Relaxed structures: In6AlPAs6

One point defect at a time was put into In6AlPAs6: In-on-As antisite (site 1 of 3); In vacancy (site 1 of 3); P interstitial. The perfect cell has 28 atoms. Its lattice was held, and the atoms relaxed.

In6AlPAs6 (Imm2), relaxed in PBEsol:
{"group": "Imm2", "cell": {"a": 4.237, "b": 29.75, "c": 5.981}, "sites": [["Al", "2a", 0, 0, 0.2602], ["As", "4d", 0, 0.0654, 0.0074], ["As", "4d", 0, 0.2132, 0.005], ["As", "4d", 0, 0.3599, 0.0054], ["In", "4d", 0, 0.1396, 0.248], ["In", "4d", 0, 0.2865, 0.2491], ["In", "4d", 0, 0.434, 0.246], ["P", "2b", 0, 0.5, 0.9683]]}

In6AlPAs6 (Imm2), relaxed in PBEsol0:
{"group": "Imm2", "cell": {"a": 4.197, "b": 29.548, "c": 5.945}, "sites": [["Al", "2a", 0, 0, 0.7409], ["As", "4d", 0, 0.0657, 0.9924], ["As", "4d", 0, 0.2132, 0.9955], ["As", "4d", 0, 0.3596, 0.9947], ["In", "4d", 0, 0.1399, 0.7523], ["In", "4d", 0, 0.2864, 0.7509], ["In", "4d", 0, 0.4336, 0.7543], ["P", "2b", 0, 0.5, 0.0292]]}

A neutral In-on-As antisite (site 1 of 3) in In6AlPAs6 (Imm2), 28-atom cell, relaxed in PBEsol:
28
Lattice="4.2367 0 5.9807 4.2367 0 -5.9807 2.1184 14.8752 -2.9903" pbc="T T T"
As 4.241 6.392 -5.964
As 4.282 10.668 -5.98
As 4.232 2.094 -5.927
In 4.32 12.883 -4.6
In 8.388 12.894 -4.598
In 4.238 4.262 -4.471
In 4.242 8.535 -4.477
Al 4.23 0.224 -4.381
As 2.118 4.113 -2.964
As 6.357 4.191 -2.951
As 2.122 8.362 -2.98
As 6.356 8.538 -2.957
As 6.351 12.918 -2.914
In 2.117 12.953 -2.873
In 2.129 10.553 -1.618
In 2.105 1.951 -1.488
In 6.361 1.996 -1.502
In 2.124 6.243 -1.477
In 6.355 6.364 -1.493
In 6.354 10.7 -1.468
As 4.235 1.95 0.043
As 4.24 6.321 0.032
As 4.2 10.655 0.019
In 4.235 4.15 1.493
In 4.234 8.496 1.499
Al 4.232 0.023 1.565
P 2.114 0.046 2.811
P 6.35 0.027 2.807

A neutral In-on-As antisite (site 1 of 3) in In6AlPAs6 (Imm2), 28-atom cell, relaxed in r2SCAN:
28
Lattice="4.2464 0 6.0059 4.2464 0 -6.0059 2.1232 14.926 -3.0029" pbc="T T T"
As 4.25 6.408 -5.986
As 4.285 10.698 -6
As 4.242 2.097 -5.947
In 4.329 12.925 -4.625
In 8.409 12.937 -4.624
In 4.247 4.273 -4.488
In 4.249 8.557 -4.494
Al 4.239 0.221 -4.409
As 2.122 4.135 -2.973
As 6.372 4.21 -2.963
As 2.127 8.394 -2.988
As 6.371 8.566 -2.971
In 2.122 12.989 -2.881
As 6.366 12.965 -2.93
In 2.134 10.587 -1.613
In 2.109 1.966 -1.496
In 6.377 2.01 -1.509
In 2.127 6.271 -1.481
In 6.37 6.388 -1.498
In 6.369 10.736 -1.48
As 4.245 1.958 0.044
As 4.25 6.342 0.033
As 4.217 10.687 0.023
In 4.246 4.165 1.5
In 4.247 8.521 1.507
Al 4.242 0.025 1.558
P 6.362 0.032 2.816
P 2.121 0.051 2.818

A neutral In-on-As antisite (site 1 of 3) in In6AlPAs6 (Imm2), 28-atom cell, relaxed in HSE06:
28
Lattice="4.2437 0 6.0029 4.2437 0 -6.0029 2.1218 14.9091 -3.0015" pbc="T T T"
As 4.24 2.108 -5.971
As 4.241 6.406 -5.974
As 4.253 10.685 -5.964
In 8.426 12.948 -4.656
In 4.33 12.938 -4.644
In 4.238 4.269 -4.494
In 4.225 8.547 -4.469
Al 4.254 0.229 -4.446
As 2.122 4.121 -2.969
As 6.365 4.21 -2.969
As 6.365 8.552 -2.967
As 2.124 8.372 -2.947
In 2.099 12.93 -2.852
As 6.367 12.948 -2.941
In 2.131 10.567 -1.56
In 2.11 1.953 -1.509
In 6.375 2.011 -1.523
In 2.123 6.249 -1.469
In 6.364 6.38 -1.493
In 6.356 10.718 -1.478
As 4.246 1.964 0.031
As 4.248 6.336 0.042
As 4.222 10.659 0.048
Al 4.243 0.031 1.538
In 4.247 4.163 1.499
In 4.263 8.507 1.534
P 6.371 0.035 2.787
P 2.116 0.073 2.788

A neutral In vacancy (site 1 of 3) in In6AlPAs6 (Imm2), 28-atom cell, spin-polarized, relaxed in PBEsol:
27
Lattice="4.2367 0 5.9807 4.2367 0 -5.9807 2.1184 14.8752 -2.9903" pbc="T T T"
Al 6.342 14.698 -7.483
As 4.237 1.848 -5.957
As 4.24 10.685 -5.977
As 4.239 6.322 -5.932
In 4.246 4.085 -4.523
In 4.243 8.539 -4.466
In 4.234 12.851 -4.456
As 6.557 12.841 -3.139
As 2.12 4.167 -2.957
As 6.357 4.037 -2.928
As 2.138 8.639 -2.895
As 6.346 8.603 -2.888
In 6.347 1.66 -1.579
In 2.118 1.893 -1.57
In 6.346 6.311 -1.511
In 2.132 6.382 -1.501
Al 6.353 14.726 -1.502
In 2.242 10.864 -1.414
In 6.24 10.853 -1.42
P 4.23 14.49 -0.227
P 8.467 14.784 -0.223
As 4.229 1.905 0.037
As 4.242 6.521 0.096
As 4.245 11.475 0.346
In 4.228 4.194 1.447
In 4.238 8.895 1.499
As 6.145 12.825 2.836

A neutral In vacancy (site 1 of 3) in In6AlPAs6 (Imm2), 28-atom cell, spin-polarized, relaxed in r2SCAN (doubtful):
27
Lattice="4.2464 0 6.0059 4.2464 0 -6.0059 2.1232 14.926 -3.0029" pbc="T T T"
Al 6.327 14.804 -7.513
As 4.256 1.899 -5.959
As 4.248 6.348 -5.951
As 4.247 10.703 -5.98
In 4.249 4.13 -4.524
In 4.247 8.553 -4.472
In 4.244 12.888 -4.478
As 6.503 12.896 -3.054
As 2.125 4.173 -2.956
As 6.369 4.138 -2.946
As 2.111 8.594 -2.94
As 6.382 8.587 -2.937
In 2.126 1.922 -1.554
In 6.369 1.861 -1.529
In 2.125 6.388 -1.508
In 6.369 6.37 -1.508
In 2.197 10.81 -1.455
In 6.297 10.812 -1.455
Al 6.411 14.824 -1.507
P 8.493 14.857 -0.19
As 4.239 1.935 0.055
As 4.246 6.448 0.072
As 4.247 11.129 0.225
In 4.246 8.776 1.439
In 4.245 4.193 1.478
P 2.122 0.012 2.674
As 6.23 12.885 2.948

A neutral P interstitial in In6AlPAs6 (Imm2), 28-atom cell, spin-polarized, relaxed in PBEsol:
29
Lattice="4.2367 0 5.9807 4.2367 0 -5.9807 2.1184 14.8752 -2.9903" pbc="T T T"
Al 5.998 14.641 -7.41
As 4.278 6.285 -5.905
As 4.754 1.811 -5.611
P 7.455 14.68 -5.603
In 4.223 8.46 -4.452
In 4.11 12.846 -4.523
In 4.366 4.139 -4.36
In 8.261 12.611 -4.44
As 2.149 4.129 -2.973
As 6.556 4.442 -2.977
As 6.345 8.643 -2.96
As 6.159 12.875 -2.88
In 2.367 1.913 -1.593
In 6.995 2.334 -1.476
In 2.135 6.295 -1.482
In 6.426 6.536 -1.47
In 2 10.628 -1.533
In 6.253 10.732 -1.416
As 4.632 1.972 -0.242
P 8.245 14.819 -0.178
As 4.285 6.287 -0.019
As 4.101 10.529 0.01
As 8.398 10.639 0.055
Al 4.329 0.102 1.307
In 4.335 4.067 1.361
In 4.198 8.392 1.498
P 2.429 1.076 2.271
As 6.313 8.447 3.009
As 6.192 12.799 2.968
